Relaxed structures: YN

Shear strain was applied to YN between [1-100] and [11-20]. The strain is the decrease of the right angle between them, in hundredths of a radian. Only the atoms relaxed in the strained cells.

YN (P63/mmc), relaxed in LDA (VASP):
{"group": "P6_3/mmc", "cell": {"a": 3.962, "c": 4.831}, "sites": [["N", "2d", "1/3", "2/3", 0.75], ["Y", "2c", "1/3", "2/3", 0.25]]}

YN (P63/mmc), +1.5% shear strain between [1-100] and [11-20], relaxed in r2SCAN (VASP):
{"group": "P2_1/m", "cell": {"a": 3.993, "b": 4.904, "c": 4.019, "beta": 119.35}, "sites": [["N", "2e", 0.3333, 0.25, 0.6679], ["Y", "2e", 0.3333, 0.75, 0.6687]]}

YN (P63/mmc), +1.5% shear strain between [1-100] and [11-20], relaxed in PBEsol (Quantum ESPRESSO):
{"group": "P2_1/m", "cell": {"a": 3.963, "b": 4.864, "c": 3.989, "beta": 119.35}, "sites": [["N", "2e", 0.3333, 0.25, 0.6678], ["Y", "2e", 0.3333, 0.75, 0.6688]]}

YN (P63/mmc), +1.5% shear strain between [1-100] and [11-20], relaxed in LDA (VASP):
{"group": "P2_1/m", "cell": {"a": 3.936, "b": 4.83, "c": 3.962, "beta": 119.35}, "sites": [["N", "2e", 0.3333, 0.25, 0.6678], ["Y", "2e", 0.3333, 0.75, 0.6688]]}

YN (P63/mmc), +3% shear strain between [1-100] and [11-20], relaxed in r2SCAN (VASP):
{"group": "P2_1/m", "cell": {"a": 3.967, "b": 4.904, "c": 4.02, "beta": 118.71}, "sites": [["N", "2e", 0.3332, 0.25, 0.6691], ["Y", "2e", 0.3331, 0.75, 0.6707]]}

YN (P63/mmc), +3% shear strain between [1-100] and [11-20], relaxed in PBEsol (Quantum ESPRESSO):
{"group": "P2_1/m", "cell": {"a": 3.937, "b": 4.864, "c": 3.989, "beta": 118.71}, "sites": [["N", "2e", 0.3332, 0.25, 0.669], ["Y", "2e", 0.3331, 0.75, 0.6709]]}

YN (P63/mmc), +3% shear strain between [1-100] and [11-20], relaxed in LDA (VASP):
{"group": "P2_1/m", "cell": {"a": 3.911, "b": 4.83, "c": 3.962, "beta": 118.71}, "sites": [["N", "2e", 0.3332, 0.25, 0.6689], ["Y", "2e", 0.3331, 0.75, 0.671]]}

YN (P63/mmc), +4.5% shear strain between [1-100] and [11-20], relaxed in r2SCAN (VASP):
{"group": "P2_1/m", "cell": {"a": 3.941, "b": 4.904, "c": 4.02, "beta": 118.05}, "sites": [["N", "2e", 0.333, 0.25, 0.6702], ["Y", "2e", 0.3329, 0.75, 0.6726]]}

YN (P63/mmc), +4.5% shear strain between [1-100] and [11-20], relaxed in PBEsol (Quantum ESPRESSO):
{"group": "P2_1/m", "cell": {"a": 3.911, "b": 4.864, "c": 3.99, "beta": 118.05}, "sites": [["N", "2e", 0.3331, 0.25, 0.6701], ["Y", "2e", 0.3329, 0.75, 0.6729]]}

YN (P63/mmc), +4.5% shear strain between [1-100] and [11-20], relaxed in LDA (VASP):
{"group": "P2_1/m", "cell": {"a": 3.885, "b": 4.83, "c": 3.963, "beta": 118.05}, "sites": [["N", "2e", 0.3331, 0.25, 0.6701], ["Y", "2e", 0.3329, 0.75, 0.673]]}
